Monoclinic ZrPdTe4 from first principles

ZrPdTe4 was derived from PdTe2 (P-3m1) by replacing 50% of the Pd by Zr in an ordered pattern.

Method
PBEsol: plane-wave DFT (VASP), gave the structure
MACE-MPA-0: machine-learned potential, relaxed for itself

Computing times, on virtual CPUs of a shared server
Method | k-points | One run
PBEsol (VASP) | 9×9×9 | 2.9 min on 4 CPUs
LAK (VASP) | 9×9×9 | 4.4 min on 8 CPUs
MACE-MPA-0 | n/a | under 1 s on 1 CPU
One run is the wall time to compute the 6-atom cell from scratch, at fixed geometry with those k-points, plus any analysis of its bands, orbitals and charges, which differs between methods.

The cell's proportions changed by 43% as it relaxed. A machine-learned potential finds that this structure, once disturbed, distorts and gains at least 17 meV per atom. The plasma energy is the unscreened one, from the bands' slopes on the Fermi surface, which was sampled on a fine grid of its own, and not on the k-mesh. It is not the plasmon's energy, which is shifted by transitions between bands. Among metals that have been measured, Drude fits to optical data mostly come within 10% of such values for simple and noble metals. They are up to about 40% lower for transition metals and their compounds, and lower still for strongly correlated ones. The mean over directions is a root mean square. The product ρλ of resistivity and mean free path follows from the Fermi surface alone, which was sampled on a fine grid of its own, and not on the k-mesh. It assumes one mean free path λ for all electrons, and gives neither ρ nor λ by itself. The smaller it is, the less resistivity a thin film's or wire's surfaces add. As a guide to real films it is rough: among metals that have been measured, fits to resistivity against thickness match it for some, and are larger for most, at times tenfold. The mean over directions is a harmonic one.

Properties
Method | Formation energy (eV/atom) | Volume per atom (Å³) | Drude plasma energy (mean over directions), in eV | Resistivity times mean free path, ρλ (mean over directions), in 10⁻¹⁶ Ω m²
PBEsol | −0.500 | 26.31 | 3.62 | 19.5
MACE-MPA-0 | −0.542 | 29.73 | n/a | n/a

It has no band gap in PBEsol.

Stability
At 0 K, MACE-MPA-0 finds it unstable, with imaginary vibration at the zone centre (down to 64i cm⁻¹).

Structure
data_ZrPdTe4
_symmetry_space_group_name_H-M 'C2/m'
_symmetry_Int_Tables_number 12
_cell_length_a 14.201
_cell_length_b 3.865
_cell_length_c 6.276
_cell_angle_alpha 90
_cell_angle_beta 113.57
_cell_angle_gamma 90
loop_
_atom_site_label
_atom_site_fract_x
_atom_site_fract_y
_atom_site_fract_z
Zr1 0 0 0
Pd1 0 0.5 0.5
Te1 0.1376 0 0.4828
Te2 0.3624 0 0.0492